Orthorhombic La2Pd2Pt2AgGa3 from first principles

La2Pd2Pt2AgGa3 was modelled from La2Pd4AgGa3 (P-4m2) by replacing 50% of the Pd by Pt in an ordered pattern.

Structure relaxed by PBEsol in our DFT code. Also run on that structure: the hybrid HSE06 (our DFT code) and the hybrid HISS (our DFT code). Relaxed separately: the machine-learned potential PET-OMat-S.

Computing times, on virtual CPUs of a shared AMD EPYC server
Method | k-points | One run
PBEsol (our DFT code) | 5×5×5 | 1.7 min on 2 CPUs
r2SCAN (VASP) | 5×5×5 | not given
mBEEF (VASP) | 5×5×5 | not given
HSE06 (our DFT code) | 5×5×5 | 2.1 min on 16 CPUs
HISS (our DFT code) | 5×5×5 | 2.3 min on 16 CPUs
PET-OMat-S | n/a | under 1 s on 1 CPU
One run is the wall time to compute the 20-atom cell from scratch, at fixed geometry with those k-points, plus any analysis of its bands, orbitals and charges, which differs between methods.

HSE06 tends to make a metal's bands too wide and its moments too large, so a GGA is often nearer to measurement. HISS tends to make a metal's bands too wide and its moments too large, so a GGA is often nearer to measurement. HISS is a doubly range-separated hybrid on PBE, with exact exchange only at middle range. The density of states is a broadened average over interpolated bands, and can be 20% or more from the value at the Fermi level itself.

The crystal is orthorhombic, I212121 (No. 24), with a = 5.855 Å, b = 5.856 Å, c = 22.484 Å. Its sites are Ga 4a (0.748, 0, 1/4), 4c (0, 1/4, 0.9369), 4c (0, 1/4, 0.4371); Pt 4b (1/4, 0.500, 0), 4c (0, 1/4, 0.8262); Pd 4b (1/4, 0.000, 0), 4c (0, 1/4, 0.3268); Ag 4a (0.242, 0, 1/4); La 4c (0, 1/4, 0.6267), 4c (0, 1/4, 0.1265).

Property | Method and value
Formation energy (eV/atom) | PBEsol gives −0.795, PET-OMat-S gives −0.811
Volume per atom (Å³) | PBEsol gives 19.27, PET-OMat-S gives 20.20
Bulk modulus (GPa) | PET-OMat-S gives 97
Density of states within 0.4 eV of E_F (states/eV per atom) | PBEsol gives 0.58, HSE06 gives 0.46, HISS gives 0.44

It has no band gap in PBEsol. It has none in HSE06 or HISS either.

At 0 K, PET-OMat-S finds no imaginary vibration in a supercell of 80 atoms. Its PBEsol energy of mixing from La2Pd4AgGa3 and La2Pt4AgGa3 in the P-4m2 structure is −5 meV/atom.